Relaxed structures: BaCa3Se4

In BaCa3Se4, every Ca atom was replaced by Mg or Cd. Each began in the structure of BaCa3Se4, and the atoms and the lattice relaxed within its symmetry.

BaMg3Se4 (P63/mmc), relaxed in PBEsol:
{"group": "P6_3/mmc", "cell": {"a": 4.013, "c": 26.725}, "sites": [["Ba", "2c", "1/3", "2/3", 0.25], ["Mg", "2a", 0, 0, 0], ["Mg", "4f", "1/3", "2/3", 0.6152], ["Se", "4e", 0, 0, 0.1703], ["Se", "4f", "1/3", "2/3", 0.0574]]}

BaCd3Se4 (P63/mmc), unstable to distortion according to a learned potential, relaxed in PBEsol:
{"group": "P6_3/mmc", "cell": {"a": 4.127, "c": 26.949}, "sites": [["Ba", "2c", "1/3", "2/3", 0.25], ["Cd", "2a", 0, 0, 0], ["Cd", "4f", "1/3", "2/3", 0.6168], ["Se", "4e", 0, 0, 0.1727], ["Se", "4f", "1/3", "2/3", 0.0584]]}

BaCd3Se4 (P63/mmc), unstable to distortion according to a learned potential, relaxed in r2SCAN:
{"group": "P6_3/mmc", "cell": {"a": 4.169, "c": 27.363}, "sites": [["Ba", "2c", "1/3", "2/3", 0.25], ["Cd", "2a", 0, 0, 0], ["Cd", "4f", "1/3", "2/3", 0.6164], ["Se", "4e", 0, 0, 0.1726], ["Se", "4f", "1/3", "2/3", 0.0582]]}

BaCd3Se4 (P63/mmc), held on the lattice of BaCa3Se4, relaxed in HSE06:
{"group": "P6_3/mmc", "cell": {"a": 4.294, "c": 28.522}, "sites": [["Ba", "2c", "1/3", "2/3", 0.25], ["Cd", "2a", 0, 0, 0], ["Cd", "4f", "1/3", "2/3", 0.617], ["Se", "4e", 0, 0, 0.1733], ["Se", "4f", "1/3", "2/3", 0.0585]]}

BaCd3Se4 (P63/mmc), held on the lattice of BaCa3Se4, relaxed in PBEsol:
{"group": "P6_3/mmc", "cell": {"a": 4.238, "c": 28.168}, "sites": [["Ba", "2c", "1/3", "2/3", 0.25], ["Cd", "2a", 0, 0, 0], ["Cd", "4f", "1/3", "2/3", 0.6171], ["Se", "4e", 0, 0, 0.173], ["Se", "4f", "1/3", "2/3", 0.0586]]}

BaCd3Se4 (P63/mmc), held on the lattice of BaCa3Se4, relaxed in r2SCAN:
{"group": "P6_3/mmc", "cell": {"a": 4.29, "c": 28.54}, "sites": [["Ba", "2c", "1/3", "2/3", 0.25], ["Cd", "2a", 0, 0, 0], ["Cd", "4f", "1/3", "2/3", 0.6167], ["Se", "4e", 0, 0, 0.173], ["Se", "4f", "1/3", "2/3", 0.0584]]}
